Relaxed structures: GeCu2O4

In GeCu2O4, one Ge atom in 4 was replaced by Li, P or Te. All runs used one cell of 28 atoms, in which the atoms and the lattice relaxed.

GeCu2O4 (Fddd), spin-polarized, not the ground state, relaxed in PBEsol:
{"group": "Fddd", "origin": 2, "cell": {"a": 7.849, "b": 7.85, "c": 9.959}, "sites": [["Cu", "16d", 0, 0, 0.5], ["Ge", "8a", 0.125, 0.125, 0.125], ["O", "32h", 0.0061, 0.0061, 0.7714]]}

Li substituting for Ge in GeCu2O4 (Fddd), 1 in 4, spin-polarized, not the ground state, relaxed in PBEsol:
{"group": "C222", "cell": {"a": 7.75, "b": 10.058, "c": 7.829}, "sites": [["Cu", "8l", 0.1257, 0.3629, 0.8728], ["Cu", "8l", 0.1266, 0.1304, 0.6248], ["Ge", "2c", 0, 0.5, 0.5], ["Ge", "4k", 0.25, 0.25, 0.246], ["Li", "2a", 0, 0, 0], ["O", "8l", 0.1183, 0.1462, 0.3803], ["O", "8l", 0.1206, 0.3582, 0.1187], ["O", "8l", 0.1295, 0.3934, 0.6286], ["O", "8l", 0.1387, 0.1274, 0.8576]]}

P substituting for Ge in GeCu2O4 (Fddd), 1 in 4, spin-polarized, not the ground state, relaxed in PBEsol:
{"group": "C222", "cell": {"a": 7.817, "b": 9.93, "c": 7.822}, "sites": [["Cu", "8l", 0.1235, 0.1224, 0.6279], ["Cu", "8l", 0.1281, 0.3808, 0.8765], ["Ge", "2c", 0, 0.5, 0.5], ["Ge", "4k", 0.25, 0.25, 0.2502], ["O", "8l", 0.1166, 0.0884, 0.8834], ["O", "8l", 0.1185, 0.3538, 0.119], ["O", "8l", 0.1197, 0.1454, 0.3809], ["O", "8l", 0.1327, 0.3977, 0.6328], ["P", "2a", 0, 0, 0]]}

P substituting for Ge in GeCu2O4 (Fddd), 1 in 4, spin-polarized, not the ground state, relaxed in r2SCAN:
{"group": "C222", "cell": {"a": 7.835, "b": 9.816, "c": 7.84}, "sites": [["Cu", "8l", 0.1234, 0.1227, 0.6275], ["Cu", "8l", 0.1278, 0.3809, 0.8765], ["Ge", "2c", 0, 0.5, 0.5], ["Ge", "4k", 0.25, 0.25, 0.2498], ["O", "8l", 0.1158, 0.0889, 0.8842], ["O", "8l", 0.1194, 0.354, 0.1195], ["O", "8l", 0.1202, 0.1457, 0.3799], ["O", "8l", 0.132, 0.3978, 0.6321], ["P", "2a", 0, 0, 0]]}

P substituting for Ge in GeCu2O4 (Fddd), 1 in 4, spin-polarized, not the ground state, relaxed in HSE06:
{"group": "C222", "cell": {"a": 7.823, "b": 10.09, "c": 7.818}, "sites": [["Cu", "8l", 0.1232, 0.1221, 0.6272], ["Cu", "8l", 0.1275, 0.3818, 0.8769], ["Ge", "2c", 0, 0.5, 0.5], ["Ge", "4k", 0.25, 0.25, 0.2498], ["O", "8l", 0.1158, 0.086, 0.8838], ["O", "8l", 0.1192, 0.3507, 0.1194], ["O", "8l", 0.1194, 0.1494, 0.3806], ["O", "8l", 0.133, 0.4019, 0.6324], ["P", "2a", 0, 0, 0]]}

Te substituting for Ge in GeCu2O4 (Fddd), 1 in 4, spin-polarized, not the ground state, relaxed in PBEsol:
28
Lattice="-2.8276 2.6974 5.0893 2.6919 -2.8241 5.0845 5.6513 5.6534 -0.1412" pbc="T T T"
Cu 2.704 4.125 1.386
O 3.985 5.479 1.38
O 1.425 2.72 1.46
O 4.086 2.79 1.468
Ge -0.02 2.748 2.52
O 5.7 4.259 3.515
Cu 1.38 0.044 3.639
O -0.035 1.316 3.586
Cu 1.462 5.542 3.738
Cu 4.255 5.571 3.729
O 2.791 1.354 3.921
O 2.837 4.235 4.018
O 2.828 6.888 3.985
Te 8.108 3.043 4.94
Ge 2.751 2.76 5.02
O -1.384 2.694 6.046
O 1.273 2.679 6.019
O 4.156 2.726 6.12
Cu -0.063 1.264 6.299
Cu -0.033 4.056 6.297
Cu 5.466 4.139 6.402
O 1.251 -0.181 6.52
O 4.197 5.557 6.453
Ge 2.764 5.537 7.518
O 2.723 1.43 8.565
O 2.794 4.094 8.579
O 0.038 1.529 8.686
Cu 1.391 2.812 8.661

Te substituting for Ge in GeCu2O4 (Fddd), 1 in 4, spin-polarized, not the ground state, relaxed in r2SCAN (doubtful):
28
Lattice="-2.8354 2.7048 5.0617 2.6959 -2.8279 5.0529 5.6446 5.6459 -0.1407" pbc="T T T"
O 1.392 2.707 1.446
O 4.118 2.77 1.422
Cu 2.693 4.122 1.365
O 4 5.474 1.428
Ge -0.024 2.747 2.517
O 5.689 4.25 3.473
Cu 1.406 0.043 3.627
O -0.035 1.315 3.562
Cu 1.432 5.546 3.731
Cu 4.25 5.56 3.687
O 2.78 1.387 3.897
O 2.821 4.237 4.001
O 2.82 6.895 3.97
Te 8.113 3.022 4.906
Ge 2.734 2.768 4.991
O -1.403 2.7 6.001
O 1.261 2.689 5.978
O 4.113 2.732 6.088
Cu -0.047 4.082 6.246
Cu -0.062 1.265 6.286
Cu 5.459 4.108 6.356
O 4.189 5.553 6.422
O 1.252 -0.174 6.502
Ge 2.755 5.538 7.464
O 2.734 1.393 8.55
O 2.798 4.121 8.534
O 0.037 1.504 8.584
Cu 1.385 2.819 8.622

Te substituting for Ge in GeCu2O4 (Fddd), 1 in 4, spin-polarized, not the ground state, relaxed in HSE06 (doubtful):
28
Lattice="-2.8256 2.7007 5.1824 2.6887 -2.8113 5.1682 5.6388 5.6361 -0.1358" pbc="T T T"
Cu 2.693 4.121 1.416
O 1.401 2.702 1.519
O 4.108 2.762 1.503
O 4.001 5.465 1.459
Ge -0.02 2.741 2.575
O 5.676 4.249 3.529
O -0.034 1.31 3.61
Cu 1.406 0.042 3.722
Cu 4.24 5.553 3.735
Cu 1.437 5.537 3.825
O 2.777 1.38 4.033
O 2.818 4.238 4.13
O 2.818 6.893 4.1
Te 8.099 3.025 5.022
Ge 2.733 2.768 5.111
O -1.402 2.709 6.101
O 1.255 2.693 6.086
O 4.112 2.738 6.197
Cu -0.04 4.081 6.391
Cu -0.06 1.278 6.459
Cu 5.455 4.111 6.51
O 4.193 5.559 6.617
O 1.249 -0.153 6.685
Ge 2.759 5.535 7.648
O 2.741 1.408 8.705
O 2.8 4.113 8.702
O 0.046 1.491 8.823
Cu 1.385 2.817 8.825
